Co2Fe7 (P-31m)

Co2Fe7 was modelled from Co2Ni7 (P-31m) by replacing Ni by Fe.

PBEsol: plane-wave DFT, gave the structure
HISS: hybrid DFT, relaxed for itself
PET-OMat-S: machine-learned potential, relaxed for itself
r2SCAN: meta-GGA DFT, relaxed for itself

Computing times, on virtual CPUs of a shared AMD EPYC server
Method | k-points | One run
PBEsol | 9×9×6 | 30 s on 1 CPU
r2SCAN | 9×9×6 | 31 s on 1 CPU
HISS | 9×9×6 | 48 s on 8 CPUs
PET-OMat-S | n/a | under 1 s on 1 CPU
PBEsol+DMFT (w2dynamics) | 12×12×6 | not given
One run is the wall time to compute the 9-atom cell from scratch, at fixed geometry with those k-points, plus any analysis of its bands, orbitals and charges, which differs between methods. DMFT's k-points and times are for primitive cells, which can have fewer atoms, and one run covers its bands and all the iterations of its loop.

The properties listed below are for a state with no moment on Co or Fe. Bulk Co2Fe7 was computed without spin, since parallel spins gain little or nothing in it. At its relaxed geometry under PBEsol, an antiparallel start keeps its moments and ends about 10 meV per magnetic atom lower, which may be the k-mesh's error, so whether it is magnetic is left open. HISS tends to make a metal's bands too wide and its moments too large, so a GGA is often nearer to measurement. HISS is a doubly range-separated hybrid on PBE, with exact exchange only at middle range. The density of states is a broadened average over interpolated bands, and can be 20% or more from the value at the Fermi level itself.

Property | PBEsol | HISS | PET-OMat-S | r2SCAN
Formation energy (eV/atom) | 0.067 | n/a | 0.089 | 0.671
Volume per atom (Å³) | 9.86 | 10.07 | 10.65 | 9.92
Bulk modulus (GPa) | 314 | n/a | 39 | 312
Density of states at E_F (states/eV per atom) | 1.57 | 0.41 | n/a | 1.52
Shear modulus (GPa) | 201 | n/a | 81 | 198
Debye temperature from elasticity (K) | 708 | n/a | 441 | 703
Highest phonon at Γ (cm⁻¹) | 309 | n/a | 244 | 308

It has no band gap in PBEsol, and the states at the Fermi level are mainly Fe d. It has none in HISS either. The force field EAM disagrees on the volume per atom, giving 11.59 Å³. Dynamical mean-field theory (PBEsol+DMFT in w2dynamics; U = 7.3 eV and J = 0.88 eV on Co d; U = 6.6 eV and J = 0.82 eV on Fe d) describes the paramagnet at 600 K. Such results depend on U and J. The paramagnet is a Fermi liquid. It has a mass enhancement of 1.8 and unscreened d moments of up to 0.7 μB.

At 0 K, PBEsol finds no imaginary vibration at the zone centre. In PBEsol it is unstable against its elements.

The crystal is trigonal (P-31m). Its primitive cell in extended XYZ format, in Å:
9
Lattice="4.1691 0 0 -2.0846 3.6106 0 0 0 5.8973" pbc="T T T"
Co 0 2.407 0
Co 2.085 1.204 0
Fe 0 0 0
Fe 1.384 0 1.983
Fe 2.785 0 3.915
Fe -0.692 1.199 1.983
Fe -1.392 2.412 3.915
Fe 1.392 2.412 1.983
Fe 0.692 1.199 3.915